Relaxed structures: BaBiO3

The crystal structure of BaBiO3 was changed from C2/m to R-3, Fm-3m, Pm-3m or P21/c. The composition was held, and the atoms and the lattice relaxed within each structure's symmetry.

BaBiO3 (Fm-3m), unstable to distortion according to a learned potential, relaxed in PBEsol (VASP):
{"group": "Fm-3m", "cell": {"a": 8.713}, "sites": [["Ba", "8c", 0.25, 0.25, 0.25], ["Bi", "4a", 0, 0, 0], ["Bi", "4b", 0, 0, 0.5], ["O", "24e", 0, 0, 0.2516]]}
